Relaxed structures: Ca2NiN2

In Ca2NiN2, every Ca atom was replaced by Mg, Ba or Pb. Each began in the structure of Ca2NiN2, and the atoms and the lattice relaxed within its symmetry.

Mg2NiN2 (started in Fmmm), spin-polarized, relaxed in PBEsol (doubtful: it relaxed to a cell whose proportions differ from the given one's by over 8%):
{"group": "I4/mmm", "cell": {"a": 3.095, "c": 11.638}, "sites": [["Mg", "4e", 0, 0, 0.3386], ["N", "4e", 0, 0, 0.1509], ["Ni", "2a", 0, 0, 0]]}

Mg2NiN2 (Fmmm), spin-polarized, relaxed in r2SCAN+rVV10:
{"group": "Fmmm", "cell": {"a": 4.394, "b": 4.395, "c": 11.651}, "sites": [["Mg", "8i", 0, 0, 0.3373], ["N", "8i", 0, 0, 0.1508], ["Ni", "4a", 0, 0, 0]]}

Mg2NiN2 (Fmmm), spin-polarized, relaxed in HSE06:
{"group": "Fmmm", "cell": {"a": 4.416, "b": 4.418, "c": 11.758}, "sites": [["Mg", "8i", 0, 0, 0.3342], ["N", "8i", 0, 0, 0.1498], ["Ni", "4a", 0, 0, 0]]}

Ba2NiN2 (Fmmm), spin-polarized, relaxed in r2SCAN:
{"group": "Fmmm", "cell": {"a": 5.803, "b": 5.806, "c": 12.752}, "sites": [["Ba", "8i", 0, 0, 0.3546], ["N", "8i", 0, 0, 0.1364], ["Ni", "4a", 0, 0, 0]]}

Ba2NiN2 (Fmmm), spin-polarized, relaxed in PBEsol (doubtful: it relaxed to a cell whose proportions differ from the given one's by over 8%):
{"group": "Fmmm", "cell": {"a": 5.727, "b": 5.731, "c": 12.593}, "sites": [["Ba", "8i", 0, 0, 0.3555], ["N", "8i", 0, 0, 0.1377], ["Ni", "4a", 0, 0, 0]]}

Ba2NiN2 (Fmmm), spin-polarized, relaxed in r2SCAN+rVV10:
{"group": "Fmmm", "cell": {"a": 5.77, "b": 5.773, "c": 12.701}, "sites": [["Ba", "8i", 0, 0, 0.3549], ["N", "8i", 0, 0, 0.1368], ["Ni", "4a", 0, 0, 0]]}

Ba2NiN2 (Fmmm), spin-polarized, relaxed in PBE0:
{"group": "Fmmm", "cell": {"a": 5.795, "b": 5.797, "c": 12.808}, "sites": [["Ba", "8i", 0, 0, 0.3524], ["N", "8i", 0, 0, 0.1361], ["Ni", "4a", 0, 0, 0]]}

Ba2NiN2 (Fmmm), spin-polarized, relaxed in HSE06:
{"group": "Fmmm", "cell": {"a": 5.795, "b": 5.797, "c": 12.808}, "sites": [["Ba", "8i", 0, 0, 0.3523], ["N", "8i", 0, 0, 0.1361], ["Ni", "4a", 0, 0, 0]]}

Pb2NiN2 (Fmmm), spin-polarized, unstable to distortion according to a learned potential, relaxed in PBEsol (doubtful: it relaxed to a cell whose proportions differ from the given one's by over 8%):
{"group": "Fmmm", "cell": {"a": 5.374, "b": 5.377, "c": 11.64}, "sites": [["N", "8i", 0, 0, 0.1494], ["Ni", "4a", 0, 0, 0], ["Pb", "8i", 0, 0, 0.3553]]}

Pb2NiN2 (Fmmm), spin-polarized, unstable to distortion according to a learned potential, relaxed in r2SCAN+rVV10:
{"group": "Fmmm", "cell": {"a": 5.512, "b": 5.514, "c": 11.508}, "sites": [["N", "8i", 0, 0, 0.1525], ["Ni", "4a", 0, 0, 0], ["Pb", "8i", 0, 0, 0.3551]]}

Pb2NiN2 (Fmmm), spin-polarized, unstable to distortion according to a learned potential, relaxed in HSE06:
{"group": "Fmmm", "cell": {"a": 5.611, "b": 5.615, "c": 11.519}, "sites": [["N", "8i", 0, 0, 0.1529], ["Ni", "4a", 0, 0, 0], ["Pb", "8i", 0, 0, 0.3515]]}

Pb2NiN2 (I4/mmm), held on the lattice of Ca2NiN2, relaxed in r2SCAN:
{"group": "I4/mmm", "cell": {"a": 3.558, "c": 12.069}, "sites": [["N", "4e", 0, 0, 0.1503], ["Ni", "2a", 0, 0, 0], ["Pb", "4e", 0, 0, 0.3572]]}

Pb2NiN2 (started in I4/mmm), held on the lattice of Ca2NiN2, relaxed in PBEsol (doubtful: it relaxed to a cell whose proportions differ from the given one's by over 8%):
{"group": "Fmmm", "cell": {"a": 4.987, "b": 4.988, "c": 11.957}, "sites": [["N", "8i", 0, 0, 0.1511], ["Ni", "4a", 0, 0, 0], ["Pb", "8i", 0, 0, 0.358]]}

Pb2NiN2 (I4/mmm), held on the lattice of Ca2NiN2, relaxed in r2SCAN+rVV10:
{"group": "I4/mmm", "cell": {"a": 3.543, "c": 12.038}, "sites": [["N", "4e", 0, 0, 0.1513], ["Ni", "2a", 0, 0, 0], ["Pb", "4e", 0, 0, 0.3577]]}

Pb2NiN2 (I4/mmm), held on the lattice of Ca2NiN2, relaxed in HSE06:
{"group": "I4/mmm", "cell": {"a": 3.562, "c": 12.168}, "sites": [["N", "4e", 0, 0, 0.1545], ["Ni", "2a", 0, 0, 0], ["Pb", "4e", 0, 0, 0.3559]]}
